Relaxed structures from a DFT study of Zr on C's site in C (Fd-3m)

They can include metastable forms and reference structures, such as a clean host or a free molecule. Learned potentials proposed many of the starting structures, and made any amorphous part.

A periodic cell (C127Zr, charge +2, net moment 2 μB), relaxed in DD-RSH-CAM:
128
Lattice="7.1195 -7.1195 0 7.1195 0 7.1195 0 -7.1195 7.1195" pbc="T T T"
C 4.859 -3.964 1.347
C 3.137 -2.247 1.333
C 1.533 -0.603 1.486
C 6.457 -5.479 1.634
C 7.578 -8.476 2.243
C 3.987 -4.886 2.231
C 2.226 -3.122 2.221
C 5.748 -6.644 2.282
C 6.686 -7.552 3.129
C 8.46 -5.778 3.134
C 3.109 -4.003 3.115
C 1.344 -2.244 3.131
C 4.89 -2.22 3.108
C 3.137 -0.446 3.133
C 4.859 -5.769 3.153
C 6.673 -3.958 3.159
C 7.562 -10.235 4.003
C 5.787 -8.454 4.005
C 9.345 -8.454 4.009
C 4.002 -6.677 4.008
C 7.569 -6.669 4.015
C 2.225 -4.896 3.997
C 5.779 -4.885 4.024
C 4.001 -3.115 4.003
C 6.673 -2.272 4.846
C 6.681 -9.342 4.895
C 4.902 -7.563 4.894
C 8.458 -7.563 4.898
C 3.136 -5.784 4.872
C 6.677 -5.782 4.901
C 10.241 -5.787 4.897
C 1.344 -3.986 4.874
C 4.89 -4.01 4.897
C 8.462 -4.008 4.895
C 3.109 -2.228 4.89
C 4.859 -0.46 4.852
C 7.577 -11.993 5.762
C 5.787 -10.231 5.783
C 9.345 -10.228 5.784
C 4.014 -8.457 5.78
C 7.566 -8.451 5.785
C 11.106 -8.464 5.774
C 2.259 -6.679 5.756
C 5.788 -6.675 5.785
C 9.346 -6.674 5.784
C 4.009 -4.896 5.784
C 7.569 -4.897 5.784
C 5.779 -3.137 5.773
C 6.457 -0.749 6.369
C 1.529 -5.63 6.521
C 6.685 -11.107 6.684
C 4.902 -9.342 6.674
C 8.458 -9.338 6.673
C 3.136 -7.566 6.671
C 6.679 -7.563 6.674
C 10.231 -7.567 6.67
C 4.902 -5.786 6.673
C 8.458 -5.786 6.673
C 12.01 -5.797 6.685
C 3.137 -3.984 6.672
C 6.677 -4.014 6.669
C 10.242 -4.01 6.674
C 4.858 -2.266 6.657
C 8.46 -2.248 6.665
C 12.866 -8.515 7.531
Zr 7.319 -13.799 7.567
C 5.747 -11.953 7.592
C 9.38 -11.985 7.566
C 4.002 -10.229 7.561
C 7.569 -10.221 7.568
C 11.121 -10.24 7.564
C 2.262 -8.485 7.558
C 5.788 -8.451 7.562
C 9.345 -8.452 7.563
C 4.014 -6.675 7.562
C 7.567 -6.675 7.562
C 11.115 -6.675 7.562
C 5.788 -4.898 7.562
C 9.345 -4.897 7.561
C 7.569 -3.128 7.556
C 10.241 -9.34 8.45
C 12.01 -7.552 8.439
C 6.685 -2.243 8.44
C 8.46 -11.102 8.459
C 6.677 -9.335 8.455
C 4.902 -7.564 8.451
C 8.458 -7.564 8.451
C 3.136 -5.783 8.453
C 6.679 -5.787 8.45
C 10.231 -5.782 8.455
C 4.902 -4.007 8.451
C 8.458 -4.011 8.451
C 11.134 -12.012 9.345
C 9.355 -10.225 9.345
C 12.907 -10.237 9.341
C 4.009 -8.454 9.341
C 7.569 -8.452 9.34
C 11.132 -8.454 9.341
C 5.788 -6.675 9.339
C 9.345 -6.676 9.34
C 7.566 -4.898 9.339
C 9.38 -13.79 9.369
C 7.571 -11.94 9.415
C 5.779 -10.213 9.351
C 10.244 -11.123 10.233
C 8.462 -9.342 10.229
C 12.024 -9.343 10.23
C 6.677 -7.568 10.223
C 10.241 -7.562 10.228
C 4.902 -5.786 10.23
C 8.458 -5.786 10.226
C 6.681 -4.008 10.229
C 11.121 -13.792 11.116
C 9.355 -12.012 11.13
C 12.907 -12.015 11.119
C 7.573 -10.234 11.122
C 11.132 -10.234 11.122
C 5.779 -8.464 11.101
C 9.355 -8.457 11.114
C 7.569 -6.681 11.109
C 12.024 -11.126 12.014
C 10.243 -9.346 12.01
C 8.46 -7.571 11.991
C 6.685 -5.797 11.995
C 12.868 -13.825 12.842
C 7.571 -8.529 12.828
C 11.133 -12.015 12.903
C 9.355 -10.244 12.899
